Relaxed structures: Mg2Y3Al

In Mg2Y3Al, every Al atom was replaced by Ga, Sn or Tl. Each began in the structure of Mg2Y3Al, and the atoms and the lattice relaxed within its symmetry.

Mg2Y3Al (P-3m1), relaxed in PBEsol (VASP):
{"group": "P-3m1", "cell": {"a": 5.208, "c": 6.386}, "sites": [["Al", "1b", 0, 0, 0.5], ["Mg", "2d", "1/3", "2/3", 0.843], ["Y", "1a", 0, 0, 0], ["Y", "2d", "1/3", "2/3", 0.3415]]}

Mg2Y3Al (P-3m1), relaxed in LDA (GPAW):
{"group": "P-3m1", "cell": {"a": 5.142, "c": 6.303}, "sites": [["Al", "1b", 0, 0, 0.5], ["Mg", "2d", "1/3", "2/3", 0.842], ["Y", "1a", 0, 0, 0], ["Y", "2d", "1/3", "2/3", 0.3412]]}

Mg2Y3Al (P-3m1), relaxed in mBEEF (VASP):
{"group": "P-3m1", "cell": {"a": 5.266, "c": 6.461}, "sites": [["Al", "1b", 0, 0, 0.5], ["Mg", "2d", "1/3", "2/3", 0.8469], ["Y", "1a", 0, 0, 0], ["Y", "2d", "1/3", "2/3", 0.3418]]}

Mg2Y3Al (P-3m1), relaxed in HSE06 (VASP):
{"group": "P-3m1", "cell": {"a": 5.261, "c": 6.475}, "sites": [["Al", "1b", 0, 0, 0.5], ["Mg", "2d", "1/3", "2/3", 0.846], ["Y", "1a", 0, 0, 0], ["Y", "2d", "1/3", "2/3", 0.3419]]}

Mg2Y3Al (P-3m1), relaxed in WC (SIESTA):
{"group": "P-3m1", "cell": {"a": 5.218, "c": 6.398}, "sites": [["Al", "1b", 0, 0, 0.5], ["Mg", "2d", "1/3", "2/3", 0.8453], ["Y", "1a", 0, 0, 0], ["Y", "2d", "1/3", "2/3", 0.3426]]}

Mg2Y3Ga (P-3m1), relaxed in PBEsol (VASP):
{"group": "P-3m1", "cell": {"a": 5.18, "c": 6.355}, "sites": [["Ga", "1b", 0, 0, 0.5], ["Mg", "2d", "1/3", "2/3", 0.8504], ["Y", "1a", 0, 0, 0], ["Y", "2d", "1/3", "2/3", 0.346]]}

Mg2Y3Ga (P-3m1), relaxed in mBEEF (VASP):
{"group": "P-3m1", "cell": {"a": 5.265, "c": 6.479}, "sites": [["Ga", "1b", 0, 0, 0.5], ["Mg", "2d", "1/3", "2/3", 0.8543], ["Y", "1a", 0, 0, 0], ["Y", "2d", "1/3", "2/3", 0.3452]]}

Mg2Y3Ga (P-3m1), relaxed in HSE06 (VASP):
{"group": "P-3m1", "cell": {"a": 5.24, "c": 6.458}, "sites": [["Ga", "1b", 0, 0, 0.5], ["Mg", "2d", "1/3", "2/3", 0.8524], ["Y", "1a", 0, 0, 0], ["Y", "2d", "1/3", "2/3", 0.3454]]}

Mg2Y3Sn (P-3m1), relaxed in PBEsol (VASP):
{"group": "P-3m1", "cell": {"a": 5.257, "c": 6.456}, "sites": [["Mg", "2d", "1/3", "2/3", 0.8543], ["Sn", "1b", 0, 0, 0.5], ["Y", "1a", 0, 0, 0], ["Y", "2d", "1/3", "2/3", 0.3402]]}

Mg2Y3Sn (P-3m1), relaxed in mBEEF (VASP):
{"group": "P-3m1", "cell": {"a": 5.323, "c": 6.538}, "sites": [["Mg", "2d", "1/3", "2/3", 0.8573], ["Sn", "1b", 0, 0, 0.5], ["Y", "1a", 0, 0, 0], ["Y", "2d", "1/3", "2/3", 0.3397]]}

Mg2Y3Sn (P-3m1), relaxed in HSE06 (VASP):
{"group": "P-3m1", "cell": {"a": 5.305, "c": 6.526}, "sites": [["Mg", "2d", "1/3", "2/3", 0.8568], ["Sn", "1b", 0, 0, 0.5], ["Y", "1a", 0, 0, 0], ["Y", "2d", "1/3", "2/3", 0.3391]]}

Mg2Y3Tl (P-3m1), relaxed in r2SCAN (VASP):
{"group": "P-3m1", "cell": {"a": 5.351, "c": 6.564}, "sites": [["Mg", "2d", "1/3", "2/3", 0.8524], ["Tl", "1b", 0, 0, 0.5], ["Y", "1a", 0, 0, 0], ["Y", "2d", "1/3", "2/3", 0.3365]]}

Mg2Y3Tl (P-3m1), relaxed in LDA (GPAW):
{"group": "P-3m1", "cell": {"a": 5.217, "c": 6.388}, "sites": [["Mg", "2d", "1/3", "2/3", 0.8485], ["Tl", "1b", 0, 0, 0.5], ["Y", "1a", 0, 0, 0], ["Y", "2d", "1/3", "2/3", 0.3352]]}

Mg2Y3Tl (P-3m1), relaxed in mBEEF (VASP):
{"group": "P-3m1", "cell": {"a": 5.355, "c": 6.569}, "sites": [["Mg", "2d", "1/3", "2/3", 0.8535], ["Tl", "1b", 0, 0, 0.5], ["Y", "1a", 0, 0, 0], ["Y", "2d", "1/3", "2/3", 0.3347]]}

Mg2Y3Tl (P-3m1), relaxed in HSE06 (VASP):
{"group": "P-3m1", "cell": {"a": 5.343, "c": 6.577}, "sites": [["Mg", "2d", "1/3", "2/3", 0.8521], ["Tl", "1b", 0, 0, 0.5], ["Y", "1a", 0, 0, 0], ["Y", "2d", "1/3", "2/3", 0.3349]]}

Mg2Y3Tl (P-3m1), relaxed in WC (SIESTA):
{"group": "P-3m1", "cell": {"a": 5.298, "c": 6.488}, "sites": [["Mg", "2d", "1/3", "2/3", 0.8504], ["Tl", "1b", 0, 0, 0.5], ["Y", "1a", 0, 0, 0], ["Y", "2d", "1/3", "2/3", 0.3354]]}

Mg2Y3Sn (P-3m1), held on the lattice of Mg2Y3Al, relaxed in r2SCAN (VASP):
{"group": "P-3m1", "cell": {"a": 5.273, "c": 6.468}, "sites": [["Mg", "2d", "1/3", "2/3", 0.8557], ["Sn", "1b", 0, 0, 0.5], ["Y", "1a", 0, 0, 0], ["Y", "2d", "1/3", "2/3", 0.3401]]}

Mg2Y3Sn (P-3m1), held on the lattice of Mg2Y3Al, relaxed in PBEsol (VASP):
{"group": "P-3m1", "cell": {"a": 5.208, "c": 6.386}, "sites": [["Mg", "2d", "1/3", "2/3", 0.8527], ["Sn", "1b", 0, 0, 0.5], ["Y", "1a", 0, 0, 0], ["Y", "2d", "1/3", "2/3", 0.3391]]}

Mg2Y3Sn (P-3m1), held on the lattice of Mg2Y3Al, relaxed in mBEEF (VASP):
{"group": "P-3m1", "cell": {"a": 5.266, "c": 6.461}, "sites": [["Mg", "2d", "1/3", "2/3", 0.8555], ["Sn", "1b", 0, 0, 0.5], ["Y", "1a", 0, 0, 0], ["Y", "2d", "1/3", "2/3", 0.3385]]}

Mg2Y3Sn (P-3m1), held on the lattice of Mg2Y3Al, relaxed in HSE06 (VASP):
{"group": "P-3m1", "cell": {"a": 5.261, "c": 6.475}, "sites": [["Mg", "2d", "1/3", "2/3", 0.8556], ["Sn", "1b", 0, 0, 0.5], ["Y", "1a", 0, 0, 0], ["Y", "2d", "1/3", "2/3", 0.3381]]}
